Relaxed structures: LaPd2In

In LaPd2In, one La atom in 8 was replaced by Sr or Lu. All runs used one cell of 32 atoms, in which the atoms and the lattice relaxed.

Sr substituting for La in LaPd2In (P63/mmc), 1 in 8, relaxed in PBEsol:
{"group": "P-6m2", "cell": {"a": 9.243, "c": 9.26}, "sites": [["In", "2g", 0, 0, 0.2544], ["In", "6n", 0.5, 0.0001, 0.2498], ["La", "1d", "1/3", "2/3", 0.5], ["La", "3j", 0.1652, 0.3303, 0], ["La", "3k", 0.3354, 0.1677, 0.5], ["Pd", "2h", "1/3", "2/3", 0.1695], ["Pd", "2i", "2/3", "1/3", 0.3321], ["Pd", "6n", 0.1674, 0.3347, 0.3287], ["Pd", "6n", 0.3298, 0.1649, 0.1775], ["Sr", "1e", "2/3", "1/3", 0]]}

Lu substituting for La in LaPd2In (P63/mmc), 1 in 8, relaxed in PBEsol:
{"group": "P-6m2", "cell": {"a": 9.226, "c": 9.14}, "sites": [["In", "2g", 0, 0, 0.2528], ["In", "6n", 0.5, 0, 0.245], ["La", "1f", "2/3", "1/3", 0.5], ["La", "3j", 0.3301, 0.1651, 0], ["La", "3k", 0.1688, 0.3377, 0.5], ["Lu", "1c", "1/3", "2/3", 0], ["Pd", "2h", "1/3", "2/3", 0.3185], ["Pd", "2i", "2/3", "1/3", 0.1695], ["Pd", "6n", 0.1692, 0.3384, 0.1651], ["Pd", "6n", 0.3332, 0.1666, 0.3292]]}

Lu substituting for La in LaPd2In (P63/mmc), 1 in 8, relaxed in r2SCAN:
{"group": "P-6m2", "cell": {"a": 9.297, "c": 9.299}, "sites": [["In", "2i", "2/3", "1/3", 0.2482], ["In", "6n", 0.1665, 0.333, 0.255], ["La", "1c", "1/3", "2/3", 0], ["La", "3j", 0.3293, 0.1646, 0], ["La", "3k", 0.5013, 0.0027, 0.5], ["Lu", "1b", 0, 0, 0.5], ["Pd", "2g", 0, 0, 0.1852], ["Pd", "2h", "1/3", "2/3", 0.3281], ["Pd", "6n", 0.3277, 0.1638, 0.3346], ["Pd", "6n", 0.5003, 0.0005, 0.1727]]}
